Crystal record: ZrNb3Mo2C3 (P3m1)

This crystal was modelled from TiNb3Mo2C3 (P3m1; itself made from Nb2C by substitution) by replacing Ti by Zr.

Structure relaxed by r2SCAN in the program VASP. Relaxed separately: PBE (VASP) and the machine-learned potential PET-OMat-S.

Computing times, on virtual CPUs of a shared server
Method | k-points | One run
r2SCAN (VASP) | 11×11×2 | not given
r2SCAN (GPAW) | 11×11×2 | 2.6 min on 8 CPUs
PBE (VASP) | 11×11×2 | not given
revTPSS (VASP) | 11×11×2 | not given
PET-OMat-S | n/a | under 1 s on 1 CPU
One run is the wall time to compute the 9-atom cell from scratch, at fixed geometry with those k-points, plus any analysis of its bands, orbitals and charges, which differs between methods.

The density of states is a broadened average over interpolated bands, and can be 20% or more from the value at the Fermi level itself. The formation energy's elemental references include diamond-cubic C.

data_ZrNb3Mo2C3
_symmetry_space_group_name_H-M 'P3m1'
_symmetry_Int_Tables_number 156
_cell_length_a 3.132
_cell_length_b 3.132
_cell_length_c 14.765
_cell_angle_alpha 90
_cell_angle_beta 90
_cell_angle_gamma 120
loop_
_atom_site_label
_atom_site_fract_x
_atom_site_fract_y
_atom_site_fract_z
C1 0.3333 0.6667 0.9978
C2 0.3333 0.6667 0.6751
C3 0.3333 0.6667 0.3192
Zr1 0 0 0.4129
Nb1 0 0 0.7592
Nb2 0.6667 0.3333 0.5912
Nb3 0 0 0.0816
Mo1 0.6667 0.3333 0.9209
Mo2 0.6667 0.3333 0.2421

At 0 K, PET-OMat-S finds no imaginary vibration in a supercell of 36 atoms.

Formation energy (eV/atom): r2SCAN gives −0.477, PBE gives −0.434, PET-OMat-S gives −0.396
Volume per atom (Å³): r2SCAN gives 13.93, PBE gives 13.99, PET-OMat-S gives 14.08
Bulk modulus (GPa): PET-OMat-S gives 202
Density of states at E_F (states/eV per atom): r2SCAN gives 0.48, PBE gives 0.51

It has no band gap in r2SCAN, and the states at the Fermi level are mainly Mo d and Nb d.